Crystal record: Ca5MnAl4Ge5 (P3m1)

The starting structure is that of CaAlSi (P3m1), with the Al on one of its sites replaced by Mn, and Si replaced by Ge.

VASP relaxed the atoms and the lattice in PBE, with PBE PAW potentials (Al, Ca_pv, Mn_pv, Ge_d), a 520 eV cutoff, Gaussian smearing of 0.1 eV and 7×7×1 k-points along the computed cell's own vectors. The spins are collinear and spin–orbit coupling is left out, so no moment has an orbital part. An atom's moment is the part within a sphere round it, so the atoms' moments needn't add up to the cell's. In a test, such moments on V to Ni lay typically 0.2 to 0.4 μB from measured ordered moments.

Computing times, on virtual CPUs of a shared Intel Xeon server
Method | k-points | Work | Runs | Total CPU time
PBE (VASP) | 7×7×1 | 1 cell of 15 atoms, relaxed | 4 | 28 min
A total includes any relaxation, mostly from another method's geometry, and further runs for band edges, spin states, other properties or references, whose cells and meshes can differ.

The PBE formation energy is against the pure elements, each relaxed by the same method, and has no fitted corrections. In a test on known compounds, such values lay typically 0.05 eV per atom from measured enthalpies, and over 0.18 in one case of ten. It doesn't show whether the crystal is stable against other compounds.

The crystal is trigonal, P3m1 (No. 156), with a = 4.266 Å, c = 21.782 Å. These and the sites are of the conventional cell, and the computed one has 15 atoms.

Element | Site | Position | Spin moment in PBE (μB)
Al | 1c | 2/3, 1/3, 0.8834 | 0.00
Al | 1c | 2/3, 1/3, 0.7174 | 0.00
Al | 1a | 0, 0, 0.4865 | 0.00
Al | 1a | 0, 0, 0.3129 | 0.00
Ca | 1b | 1/3, 2/3, 0.0024 | 0.04
Ca | 1b | 1/3, 2/3, 0.6018 | 0.00
Ca | 1b | 1/3, 2/3, 0.4005 | −0.01
Ca | 1b | 1/3, 2/3, 0.1961 | −0.02
Ca | 1b | 1/3, 2/3, 0.8009 | 0.02
Mn | 1a | 0, 0, 0.0997 | 3.55
Ge | 1a | 0, 0, 0.6915 | 0.00
Ge | 1c | 2/3, 1/3, 0.5108 | 0.00
Ge | 1c | 2/3, 1/3, 0.0977 | −0.07
Ge | 1a | 0, 0, 0.9116 | 0.02
Ge | 1c | 2/3, 1/3, 0.2934 | 0.00

Property | Method and value
Net spin moment of the 15-atom cell | PBE gives 3.85 μB
Formation energy | PBE gives −0.405 eV/atom
Volume | PBE gives 22.89 Å³ per atom

In PBE the state given has parallel spins, and no gap or one of under 0.1 eV. Its spins started with sizes of 4 μB on Mn. The crystal was relaxed from a start with parallel spins. No other order was tried, so the true one is left open. The relaxation kept the symmetry of the atoms and their starting spins. Any distortions of under 0.02 Å were then averaged out.